NbTiO4 (P21212)

NbTiO4 was built from HfTiO4 (P21212) by replacing Hf by Nb.

VASP relaxed the cell in PBEsol, with PBE PAW potentials (O, Ti_sv, Nb_sv), a 520 eV cutoff, Gaussian smearing of 0.1 eV. A copy was also relaxed with the machine-learned potential MACE-MPA-0.

Computing times, on virtual CPUs of a shared server
Method | k-points | One run
PBEsol (VASP) | 6×6×5 | 2.9 min on 4 CPUs
MACE-MPA-0 | n/a | under 1 s on 1 CPU
One run is the wall time to compute the 12-atom cell from scratch, at fixed geometry with those k-points, plus any analysis of its bands, orbitals and charges, which differs between methods.

PBEsol often misses the gap of magnetic compounds like this one. Bulk NbTiO4 was computed with parallel spins. At its relaxed geometry under PBEsol, one antiparallel start ends within 15 meV per magnetic atom, so the true order is left open.

The crystal is orthorhombic (P21212). Its primitive cell in extended XYZ format, in Å:
12
Lattice="4.649 0 0 0 5.0516 0 0 0 5.5884" pbc="T T T"
O 3.379 0.814 4.897
O 3.595 3.34 0.692
O 1.054 1.712 0.692
O 1.27 4.237 4.897
O 1.262 1.679 3.476
O 1.063 4.205 2.113
O 3.586 0.847 2.113
O 3.387 3.372 3.476
Ti 0 2.526 2.307
Ti 2.325 0 3.281
Nb 0 0 0.572
Nb 2.325 2.526 5.017

At 0 K, MACE-MPA-0 finds a vibration that is very soft or unstable.

Formation energy (eV/atom): PBEsol gives −2.884
Spin moment per atom (μB): PBEsol gives 0.15
Volume per atom (Å³): PBEsol gives 10.94, MACE-MPA-0 gives 11.46

It has no band gap in PBEsol, and the states at the Fermi level are mainly Ti d and Nb d.

A sample of this composition has been made, with a cell that fits P42/mnm (quoted by Hiroi, 2015).